Relaxed structures: Cs3AuGe4

Biaxial strain was applied to Cs3AuGe4 in the (001) plane. Positive strain is tensile. The atoms and the rest of the lattice relaxed, so that the only stress is the imposed one.

Cs3AuGe4 (Pmmn), relaxed in r2SCAN (VASP):
{"group": "Pmmn", "origin": 2, "cell": {"a": 7.262, "b": 13.146, "c": 6.158}, "sites": [["Au", "2b", 0.25, 0.75, 0.6986], ["Cs", "2a", 0.25, 0.25, 0.4311], ["Cs", "4e", 0.25, 0.0161, 0.8435], ["Ge", "4e", 0.25, 0.6459, 0.3355], ["Ge", "4f", 0.0633, 0.75, 0.0652]]}

Cs3AuGe4 (Pmmn), -1.2% biaxial strain in the (001) plane, relaxed in r2SCAN (VASP):
{"group": "Pmmn", "origin": 2, "cell": {"a": 7.173, "b": 12.991, "c": 6.178}, "sites": [["Au", "2b", 0.25, 0.75, 0.6992], ["Cs", "2a", 0.25, 0.25, 0.4296], ["Cs", "4e", 0.25, 0.0168, 0.8433], ["Ge", "4e", 0.25, 0.6446, 0.3362], ["Ge", "4f", 0.0617, 0.75, 0.0667]]}

Cs3AuGe4 (Pmmn), -1.2% biaxial strain in the (001) plane, relaxed in PBEsol (VASP):
{"group": "Pmmn", "origin": 2, "cell": {"a": 7.026, "b": 12.795, "c": 6.123}, "sites": [["Au", "2b", 0.25, 0.75, 0.6975], ["Cs", "2a", 0.25, 0.25, 0.4347], ["Cs", "4e", 0.25, 0.0161, 0.8436], ["Ge", "4e", 0.25, 0.6429, 0.3348], ["Ge", "4f", 0.0565, 0.75, 0.0633]]}

Cs3AuGe4 (Pmmn), +1.2% biaxial strain in the (001) plane, relaxed in r2SCAN (VASP):
{"group": "Pmmn", "origin": 2, "cell": {"a": 7.348, "b": 13.307, "c": 6.14}, "sites": [["Au", "2b", 0.25, 0.75, 0.6972], ["Cs", "2a", 0.25, 0.25, 0.4331], ["Cs", "4e", 0.25, 0.0151, 0.8429], ["Ge", "4e", 0.25, 0.6471, 0.334], ["Ge", "4f", 0.0646, 0.75, 0.0631]]}

Cs3AuGe4 (Pmmn), +1.2% biaxial strain in the (001) plane, relaxed in PBEsol (VASP):
{"group": "Pmmn", "origin": 2, "cell": {"a": 7.196, "b": 13.106, "c": 6.086}, "sites": [["Au", "2b", 0.25, 0.75, 0.6974], ["Cs", "2a", 0.25, 0.25, 0.4359], ["Cs", "4e", 0.25, 0.0149, 0.8439], ["Ge", "4e", 0.25, 0.6452, 0.3348], ["Ge", "4f", 0.0599, 0.75, 0.0622]]}

Cs3AuGe4 (Pmmn), +2.4% biaxial strain in the (001) plane, relaxed in r2SCAN (VASP):
{"group": "Pmmn", "origin": 2, "cell": {"a": 7.435, "b": 13.464, "c": 6.124}, "sites": [["Au", "2b", 0.25, 0.75, 0.6963], ["Cs", "2a", 0.25, 0.25, 0.4349], ["Cs", "4e", 0.25, 0.0139, 0.8428], ["Ge", "4e", 0.25, 0.6483, 0.3332], ["Ge", "4f", 0.0663, 0.75, 0.0617]]}

Cs3AuGe4 (Pmmn), +2.4% biaxial strain in the (001) plane, relaxed in PBEsol (VASP):
{"group": "Pmmn", "origin": 2, "cell": {"a": 7.282, "b": 13.261, "c": 6.071}, "sites": [["Au", "2b", 0.25, 0.75, 0.6974], ["Cs", "2a", 0.25, 0.25, 0.4371], ["Cs", "4e", 0.25, 0.0137, 0.8439], ["Ge", "4e", 0.25, 0.6465, 0.3346], ["Ge", "4f", 0.0613, 0.75, 0.0614]]}

Cs3AuGe4 (Pmmn), +2.4% biaxial strain in the (001) plane, other dimensions held, relaxed in r2SCAN (VASP):
{"group": "Pmmn", "origin": 2, "cell": {"a": 7.435, "b": 13.464, "c": 6.157}, "sites": [["Au", "2b", 0.25, 0.75, 0.6958], ["Cs", "2a", 0.25, 0.25, 0.4348], ["Cs", "4e", 0.25, 0.0135, 0.8422], ["Ge", "4e", 0.25, 0.6484, 0.3326], ["Ge", "4f", 0.0666, 0.75, 0.0614]]}

Cs3AuGe4 (Pmmn), +2.4% biaxial strain in the (001) plane, other dimensions held, relaxed in PBEsol (VASP):
{"group": "Pmmn", "origin": 2, "cell": {"a": 7.282, "b": 13.261, "c": 6.104}, "sites": [["Au", "2b", 0.25, 0.75, 0.6969], ["Cs", "2a", 0.25, 0.25, 0.4371], ["Cs", "4e", 0.25, 0.0133, 0.8433], ["Ge", "4e", 0.25, 0.6466, 0.3341], ["Ge", "4f", 0.0616, 0.75, 0.061]]}
